Crystal record: Y4Sn5Ge (C2/m)

This crystal was built from Y2Ge3 (Immm) by replacing 83.3% of the Ge by Si in an ordered pattern, then replacing Si by Sn.

The geometry is from r2SCAN (VASP, 500 eV cutoff) under symmetry constraints. Values from PBEsol (VASP) and the machine-learned potential PET-MAD-S 1.6 follow a separate relaxation.

Computing times, on virtual CPUs of a shared Intel Xeon server
Method | k-points | One run
r2SCAN (VASP) | 7×7×5 | not given
r2SCAN (GPAW) | 7×7×5 | 14 min on 8 CPUs
PBEsol (VASP) | 7×7×5 | not given
PET-MAD-S 1.6 | n/a | under 1 s on 1 CPU
One run is the wall time to compute the 10-atom cell from scratch, at fixed geometry with those k-points, plus any analysis of its bands, orbitals and charges, which differs between methods.

A machine-learned potential finds that this structure, once disturbed, distorts and gains at least 24 meV per atom. The density of states is a broadened average over interpolated bands, and can be 20% or more from the value at the Fermi level itself.

data_Y4Sn5Ge
_symmetry_space_group_name_H-M 'C2/m'
_symmetry_Int_Tables_number 12
_cell_length_a 8.367
_cell_length_b 8.774
_cell_length_c 8.311
_cell_angle_alpha 90
_cell_angle_beta 119.59
_cell_angle_gamma 90
loop_
_atom_site_label
_atom_site_fract_x
_atom_site_fract_y
_atom_site_fract_z
Sn1 0 0 0.5
Ge1 0 0 0
Sn2 0.3028 0 0.389
Sn3 0.7028 0 0.0909
Y1 0.0079 0.2671 0.246

At 0 K, PET-MAD-S 1.6 finds a vibration that is very soft or unstable.

Property | r2SCAN | PBEsol | PET-MAD-S 1.6
Formation energy (eV/atom) | −0.696 | −0.705 | −0.703
Volume per atom (Å³) | 26.53 | 25.59 | 26.44
Bulk modulus (GPa) | n/a | n/a | 62
Density of states at E_F (states/eV per atom) | 0.45 | 0.48 | n/a

It has no band gap in r2SCAN, and the states at the Fermi level are mainly Y d and Sn p.